Relaxed structures: VMn2Se3

In VMn2Se3, one Mn atom in 8 (8-fold site) was replaced by Cr, Fe or Os. All runs used one cell of 24 atoms, in which the atoms and the lattice relaxed.

VMn2Se3 (Pm), spin-polarized, relaxed in vdW-DF2 (VASP):
{"group": "Pm", "cell": {"a": 7.327, "b": 3.776, "c": 10.123, "beta": 101.09}, "sites": [["Mn", "1a", 0.3899, 0, 0.9194], ["Mn", "1a", 0.9537, 0, 0.5813], ["Mn", "1b", 0.0465, 0.5, 0.4186], ["Mn", "1b", 0.61, 0.5, 0.0807], ["Se", "1a", 0.0463, 0, 0.8281], ["Se", "1a", 0.273, 0, 0.5176], ["Se", "1a", 0.4468, 0, 0.1736], ["Se", "1b", 0.553, 0.5, 0.8265], ["Se", "1b", 0.7272, 0.5, 0.4824], ["Se", "1b", 0.9537, 0.5, 0.1718], ["V", "1a", 0.796, 0, 0.2932], ["V", "1b", 0.2039, 0.5, 0.7067]]}

VMn2Se3 (Pm), spin-polarized, relaxed in r2SCAN+rVV10 (our DFT code) (doubtful: it relaxed to a cell whose proportions differ from the given one's by over 8%):
{"group": "Pm", "cell": {"a": 6.954, "b": 3.798, "c": 9.928, "beta": 97.09}, "sites": [["Mn", "1a", 0.3755, 0, 0.9234], ["Mn", "1a", 0.9257, 0, 0.5925], ["Mn", "1b", 0.0744, 0.5, 0.4076], ["Mn", "1b", 0.6245, 0.5, 0.0766], ["Se", "1a", 0.027, 0, 0.8365], ["Se", "1a", 0.2685, 0, 0.5236], ["Se", "1a", 0.4556, 0, 0.1761], ["Se", "1b", 0.5443, 0.5, 0.8239], ["Se", "1b", 0.7315, 0.5, 0.4763], ["Se", "1b", 0.9731, 0.5, 0.1636], ["V", "1a", 0.8054, 0, 0.2862], ["V", "1b", 0.1945, 0.5, 0.7137]]}

Cr substituting for Mn (8-fold site) in VMn2Se3 (Pm), 1 in 8, spin-polarized, relaxed in rVV10 (our DFT code):
24
Lattice="0 -7.1047 0 -7.0884 -3.5524 -0.3472 2.3766 3.5524 -9.4939" pbc="T T T"
Cr -0.596 -4.44 -8.86
Mn -0.659 -0.888 -8.811
Se -2.083 -6.186 -8.013
Se -2.083 -2.695 -8.013
Se 1.701 2.664 -7.961
Se 1.624 -0.888 -7.913
V 0.191 -2.726 -6.809
V 0.191 0.95 -6.809
Mn -5.317 -7.993 -5.866
Mn -5.343 -4.44 -5.847
Se -0.771 -0.888 -5.076
Se -0.778 -4.44 -5.03
Se -3.925 -6.209 -4.794
Se -3.925 -2.672 -4.794
Mn 0.634 -2.661 -3.998
Mn 0.634 0.885 -3.998
V -4.911 -4.44 -3.058
V -4.885 -7.993 -3.028
Se -6.371 -9.762 -1.918
Se -6.371 -6.223 -1.918
Se -2.693 -4.44 -1.771
Se -2.594 -0.888 -1.846
Mn -4.107 -6.282 -0.982
Mn -4.107 -2.599 -0.982

Cr substituting for Mn (8-fold site) in VMn2Se3 (Pm), 1 in 8, spin-polarized, relaxed in vdW-DF2 (VASP):
24
Lattice="0 -7.4513 0 -7.3411 -3.7257 -0.3358 2.4931 3.7257 -9.8303" pbc="T T T"
Cr -0.601 -4.657 -9.188
Mn -0.637 -0.931 -9.132
Se -2.032 -2.818 -8.296
Se -2.032 0.955 -8.296
Se 1.681 -0.931 -8.157
Se 1.703 2.794 -8.185
V 0.247 -2.808 -7
V 0.247 0.946 -7
Mn -5.537 -8.383 -6.057
Mn -5.558 -4.657 -6.042
Se -0.707 -4.657 -5.172
Se -0.724 -0.931 -5.19
Se -4.122 -6.515 -4.986
Se -4.122 -2.799 -4.986
Mn 0.717 -2.787 -4.136
Mn 0.717 0.924 -4.136
V -5.11 -4.657 -3.18
V -5.068 -8.383 -3.136
Se -6.545 -10.237 -2.012
Se -6.545 -6.528 -2.012
Se -2.769 -8.383 -1.896
Se -2.873 -4.657 -1.816
Mn -4.254 -6.586 -0.992
Mn -4.254 -2.729 -0.992

Cr substituting for Mn (8-fold site) in VMn2Se3 (Pm), 1 in 8, spin-polarized, relaxed in r2SCAN+rVV10 (our DFT code):
24
Lattice="0 -7.4397 0 -6.9439 -3.7199 -0.5898 2.0157 3.7199 -9.7473" pbc="T T T"
Cr -0.697 -4.65 -9.271
Mn -0.866 -0.93 -9.134
Se -2.161 -6.407 -8.333
Se -2.161 -2.892 -8.333
Se 1.421 -0.93 -8.21
Se 1.583 2.79 -8.191
V 0.083 -2.89 -7.107
V 0.083 1.031 -7.107
Mn -5.267 -4.65 -6.368
Mn -5.146 -8.37 -6.305
Se -0.892 -0.93 -5.483
Se -0.713 -4.65 -5.189
Se -4.11 -6.474 -5.038
Se -4.11 -2.826 -5.038
Mn 0.262 -2.607 -3.996
Mn 0.262 0.748 -3.996
V -4.971 -4.65 -3.265
V -4.998 -8.37 -3.223
Se -6.405 -10.237 -2.158
Se -6.405 -6.502 -2.158
Se -2.723 -8.37 -2.059
Se -2.842 -4.65 -1.882
Mn -4.184 -6.59 -1.101
Mn -4.184 -2.71 -1.101

Fe substituting for Mn (8-fold site) in VMn2Se3 (Pm), 1 in 8, spin-polarized, relaxed in rVV10 (our DFT code):
24
Lattice="0 -7.1074 0 -7.0906 -3.5537 -0.3764 2.3389 3.5537 -9.4567" pbc="T T T"
Fe -0.558 -4.442 -8.806
Mn -0.674 -0.888 -8.808
Se -2.086 -6.167 -8.008
Se -2.086 -2.717 -8.008
Se 1.584 -0.888 -7.903
Se 1.684 2.665 -7.945
V 0.165 -2.764 -6.796
V 0.165 0.987 -6.796
Mn -5.35 -7.996 -5.859
Mn -5.333 -4.442 -5.869
Se -0.773 -0.888 -5.127
Se -0.796 -4.442 -5.004
Se -3.951 -6.222 -4.789
Se -3.951 -2.662 -4.789
Mn 0.598 -2.641 -3.972
Mn 0.598 0.864 -3.972
V -4.931 -7.996 -3.07
V -4.917 -4.442 -3.038
Se -6.398 -9.769 -1.924
Se -6.398 -6.222 -1.924
Se -2.663 -7.996 -1.786
Se -2.669 -4.442 -1.81
Mn -4.14 -6.221 -0.997
Mn -4.14 -2.663 -0.997

Fe substituting for Mn (8-fold site) in VMn2Se3 (Pm), 1 in 8, spin-polarized, relaxed in vdW-DF2 (VASP):
24
Lattice="0 -7.4938 0 -7.3309 -3.7469 -0.3602 2.457 3.7469 -9.7814" pbc="T T T"
Fe -0.547 -4.684 -9.077
Mn -0.65 -0.937 -9.107
Se -2.052 -2.861 -8.29
Se -2.052 0.988 -8.29
Se 1.649 -0.937 -8.127
Se 1.716 2.81 -8.149
V 0.213 -2.876 -7.038
V 0.213 1.002 -7.038
Mn -5.536 -8.431 -6.022
Mn -5.524 -4.684 -6.034
Se -0.709 -0.937 -5.257
Se -0.712 -4.684 -5.161
Se -4.13 -6.565 -4.965
Se -4.13 -2.802 -4.965
Mn 0.684 -2.795 -4.099
Mn 0.684 0.922 -4.099
V -5.119 -8.431 -3.207
V -5.105 -4.684 -3.137
Se -6.562 -10.302 -2.002
Se -6.562 -6.56 -2.002
Se -2.843 -8.431 -1.788
Se -2.847 -4.684 -1.844
Mn -4.282 -6.556 -1
Mn -4.282 -2.811 -1

Fe substituting for Mn (8-fold site) in VMn2Se3 (Pm), 1 in 8, spin-polarized, relaxed in r2SCAN+rVV10 (our DFT code):
24
Lattice="0 -7.4837 0 -6.9673 -3.7419 -0.5466 2.0835 3.7419 -9.689" pbc="T T T"
Fe -0.734 -4.677 -9.067
Mn -0.757 -0.935 -9.085
Se -2.161 -6.484 -8.274
Se -2.161 -2.871 -8.274
Se 1.486 2.806 -8.184
Se 1.507 -0.935 -8.145
V 0.073 -2.835 -7.11
V 0.073 0.964 -7.11
Mn -5.195 -8.419 -6.253
Mn -5.179 -4.677 -6.249
Se -0.8 -0.935 -5.409
Se -0.726 -4.677 -5.172
Se -4.057 -6.548 -4.98
Se -4.057 -2.807 -4.98
Mn 0.344 -2.693 -4.013
Mn 0.344 0.822 -4.013
V -4.981 -8.419 -3.178
V -4.925 -4.677 -3.234
Se -6.393 -10.31 -2.129
Se -6.393 -6.528 -2.129
Se -2.792 -4.677 -1.881
Se -2.746 -8.419 -1.835
Mn -4.187 -6.563 -1.062
Mn -4.187 -2.791 -1.062

Os substituting for Mn (8-fold site) in VMn2Se3 (Pm), 1 in 8, spin-polarized, relaxed in rVV10 (our DFT code):
24
Lattice="0 -7.0159 0 -7.1174 -3.508 -0.3556 2.3765 3.508 -9.4952" pbc="T T T"
Os -0.555 -4.385 -8.84
Mn -0.705 -0.877 -8.806
Se -2.136 -6.111 -8.001
Se -2.136 -2.659 -8.001
Se 1.781 2.631 -7.968
Se 1.575 -0.877 -7.904
V 0.158 -2.76 -6.836
V 0.158 1.006 -6.836
Mn -5.345 -7.893 -5.866
Mn -5.308 -4.385 -5.854
Se -0.741 -0.877 -5.151
Se -0.823 -4.385 -5.023
Se -3.93 -6.144 -4.783
Se -3.93 -2.626 -4.783
Mn 0.607 -2.631 -3.991
Mn 0.607 0.877 -3.991
V -4.927 -4.385 -3.063
V -4.904 -7.893 -3.017
Se -6.4 -9.644 -1.915
Se -6.4 -6.142 -1.915
Se -2.561 -0.877 -1.876
Se -2.72 -4.385 -1.781
Mn -4.128 -6.223 -1.003
Mn -4.128 -2.547 -1.003

Os substituting for Mn (8-fold site) in VMn2Se3 (Pm), 1 in 8, spin-polarized, relaxed in vdW-DF2 (VASP):
24
Lattice="0 -7.3557 0 -7.3865 -3.6778 -0.3406 2.5024 3.6778 -9.8171" pbc="T T T"
Mn -0.713 -0.919 -9.098
Os -0.49 -4.597 -9.042
Se -2.137 -6.396 -8.283
Se -2.137 -2.798 -8.283
Se 1.629 -0.919 -8.176
Se 1.878 2.758 -8.201
V 0.205 -2.867 -7.142
V 0.205 1.028 -7.142
Mn -5.512 -4.597 -6.062
Mn -5.591 -8.275 -6.047
Se -0.681 -0.919 -5.326
Se -0.703 -4.597 -5.169
Se -4.15 -6.453 -4.942
Se -4.15 -2.742 -4.942
Mn 0.677 -2.716 -4.106
Mn 0.677 0.877 -4.106
V -5.145 -4.597 -3.157
V -5.069 -8.275 -3.095
Se -6.586 -10.097 -1.982
Se -6.586 -6.453 -1.982
Se -2.709 -8.275 -1.839
Se -2.935 -4.597 -1.798
Mn -4.294 -6.55 -0.988
Mn -4.294 -2.645 -0.988

Os substituting for Mn (8-fold site) in VMn2Se3 (Pm), 1 in 8, spin-polarized, relaxed in r2SCAN+rVV10 (our DFT code) (doubtful):
24
Lattice="0 -7.2685 0 -7.0109 -3.6342 -0.5677 2.0703 3.6342 -9.7423" pbc="T T T"
Os -0.697 -4.543 -9.112
Mn -0.885 -0.909 -9.117
Se -2.282 -6.245 -8.297
Se -2.282 -2.84 -8.297
Se 1.418 -0.909 -8.293
Se 1.596 2.726 -8.256
V 0.041 -2.814 -7.253
V 0.041 0.997 -7.253
Mn -5.208 -4.543 -6.421
Mn -5.3 -8.177 -6.292
Se -0.792 -0.909 -5.526
Se -0.752 -4.543 -5.225
Se -4.12 -6.359 -4.977
Se -4.12 -2.727 -4.977
Mn 0.299 -2.57 -3.996
Mn 0.299 0.752 -3.996
V -4.901 -8.177 -3.155
V -4.987 -4.543 -3.228
Se -6.401 -9.98 -2.123
Se -6.401 -6.374 -2.123
Se -2.573 -0.909 -1.862
Se -2.872 -4.543 -1.849
Mn -4.203 -6.489 -1.046
Mn -4.203 -2.597 -1.046
